Crystal record: ZrSi4C2Ge3 (Imm2)

This crystal was derived from SnSi4C2Ge3 (Imm2; itself made from SiGe by substitution) by replacing Sn by Zr.

We optimised the atoms and lattice with plane-wave r2SCAN, keeping the symmetry. For comparison we relaxed it with the hybrid HSE06 and PBEsol.

Computing times, on virtual CPUs of a shared AMD EPYC server
Method | k-points | One run
r2SCAN | 9×9×9 | 2.8 min on 1 CPU
PBEsol | 9×9×9 | 2.2 min on 1 CPU
HSE06 | 9×9×9 | 65 s on 16 CPUs
HISS | 9×9×9 | 56 s on 16 CPUs
One run is the wall time to compute the 10-atom cell from scratch, at fixed geometry with those k-points, plus any analysis of its bands, orbitals and charges, which differs between methods.

The formation energy's elemental references include diamond-cubic C. HSE06 tends to make a metal's bands too wide and its moments too large, so a GGA is often nearer to measurement. The density of states is a broadened average over interpolated bands, and can be 20% or more from the value at the Fermi level itself.

The crystal is orthorhombic (Imm2). Its primitive cell in POSCAR format:
ZrSi4C2Ge3
1.0
-3.2529 0 0
0 0 -5.4449
1.6265 -9.5511 -2.7224
C Si Ge Zr
2 4 3 1
Direct
0.6115 0.1326 0.2231
0.3885 0.3556 0.7769
0.1051 0.9619 0.2102
0.6895 0.2543 0.3789
0.3105 0.6333 0.6211
0.8949 0.1721 0.7898
0.1969 0.563 0.3939
0.8031 0.9569 0.6061
0 0.8213 0
0.5 0.3989 0

Property | Method and value
Formation energy (eV/atom) | r2SCAN gives 0.083, HSE06 gives 0.129, PBEsol gives 0.094
Volume per atom (Å³) | r2SCAN gives 16.92, HSE06 gives 16.86, PBEsol gives 16.74
Bulk modulus (GPa) | PBEsol gives 113
Density of states at E_F (states/eV per atom) | r2SCAN gives 0.29, HSE06 gives 0.27, PBEsol gives 0.30

It has no band gap in r2SCAN. It has none in HSE06 or HISS either. The machine-learned potential MACE-MPA-0 disagrees on the bulk modulus, giving 80 GPa. The tight-binding model GFN1-xTB has no result, as it failed a test of convergence.

At 0 K, r2SCAN finds no imaginary vibration at the zone centre, though the machine-learned potential MACE-MPA-0 finds it unstable, with imaginary vibration in a supercell of 80 atoms (down to 80i cm⁻¹). In r2SCAN it is unstable against its elements.